Orthorhombic Mg2VAs3 from first principles

This crystal was modelled from Mg2PN3 (Cmc21) by replacing N by As, then replacing P by V.

Structure relaxed by r2SCAN in our DFT code. Relaxed separately: the hybrid HSE06 (VASP), PBEsol (our DFT code) and the machine-learned potential PET-OMAD-S.

Computing times, on virtual CPUs of a shared AMD EPYC server
Method | k-points | One run
r2SCAN (our DFT code) | 4×4×4 | 84 s on 1 CPU
PBEsol (our DFT code) | 4×4×4 | 56 s on 1 CPU
B3PW91 (VASP) | 3×3×2 | not given
HSE06 (VASP) | 3×3×3 | not given
PET-OMAD-S | n/a | under 1 s on 1 CPU
One run is the wall time to compute the 12-atom cell from scratch, at fixed geometry with those k-points, plus any analysis of its bands, orbitals and charges, which differs between methods. Semilocal runs correct the energies, forces and stresses of HSE06 (VASP) for a coarse k-mesh, and a single run's time leaves them out.

The HSE06 k-mesh is coarse, which can put its gap about 0.1 eV off.

Band gap (eV): r2SCAN gives 0.27, HSE06 gives 0.65, PBEsol gives 0.04
Formation energy (eV/atom): r2SCAN gives −0.366, HSE06 gives −0.324, PBEsol gives −0.160, PET-OMAD-S gives −0.163
Volume per atom (Å³): r2SCAN gives 25.02, HSE06 gives 24.86, PBEsol gives 24.65, PET-OMAD-S gives 24.77
Bulk modulus (GPa): PBEsol gives 46, PET-OMAD-S gives 50
Harmonic-mean electron mass (m_e): HSE06 gives 0.711
Harmonic-mean hole mass (m_e): HSE06 gives 0.50
Shear modulus (GPa): PBEsol gives 7, PET-OMAD-S gives 7
Debye temperature from elasticity (K): PBEsol gives 160, PET-OMAD-S gives 164

The hybrid B3PW91 in the program VASP disagrees on the band gap, giving 0.99 eV.

At 0 K, r2SCAN finds no imaginary vibration at the zone centre, though PET-OMAD-S finds a vibration that is very soft or unstable.

The crystal is orthorhombic, Cmc21 (No. 36), with a = 12.339 Å, b = 7.241 Å, c = 6.722 Å. Its sites are As 4a (0, 0.356, 0.367), 8b (0.3475, 0.323, 0.425); Mg 8b (0.3370, 0.329, 0.032); V 4a (0, 0.342, 0.012). Mg has 4 As at 2.63 to 2.66 Å; V has 4 As at 2.30 to 2.39 Å.